Computed properties of SnC5Si2 (Cm)

SnC5Si2 was modelled from SnGe5Si2 (Cm; itself made from Ge by substitution) by replacing Ge by C.

The geometry is from PBE (VASP, 520 eV cutoff) under symmetry constraints. Values from the machine-learned potential PET-OMat-S follow a separate relaxation.

Computing times, on virtual CPUs of a shared server
Method | k-points | One run
PBE (VASP) | 6×6×5 | 63 s on 1 CPU
PET-OMat-S | n/a | under 1 s on 1 CPU
One run is the wall time to compute the 8-atom cell from scratch, at fixed geometry with those k-points, plus any analysis of its bands, orbitals and charges, which differs between methods.

An atom moved by 0.9 Å as the cell relaxed, so its bonds may not be those that it was built with. The cell's proportions changed by 58% as it relaxed. The formation energy's elemental references include diamond-cubic C.

The crystal is monoclinic (Cm). Its primitive cell in fractional coordinates:
a, b, c = 4.064, 4.064, 5.541 Å; α, β, γ = 99.37°, 99.37°, 98.86°
Si 0.1923 0.1923 0.0834
Si 0.0023 0.0023 0.649
C 0.8783 0.427 0.2757
C 0.5622 0.5622 0.1327
C 0.427 0.8783 0.2757
C 0.1796 0.7118 0.4299
C 0.7118 0.1796 0.4299
Sn 0.5465 0.5465 0.7236

Sn has 3 C at 2.25 to 2.28 Å.

At 0 K, PET-OMat-S finds no imaginary vibration in a supercell of 64 atoms. In PBE it is unstable against its elements.

Method | Band gap (eV) | Formation energy (eV/atom) | Volume per atom (Å³) | Bulk modulus (GPa)
PBE | 0.09 | 0.607 | 10.94 | n/a
PET-OMat-S | n/a | 0.620 | 10.92 | 177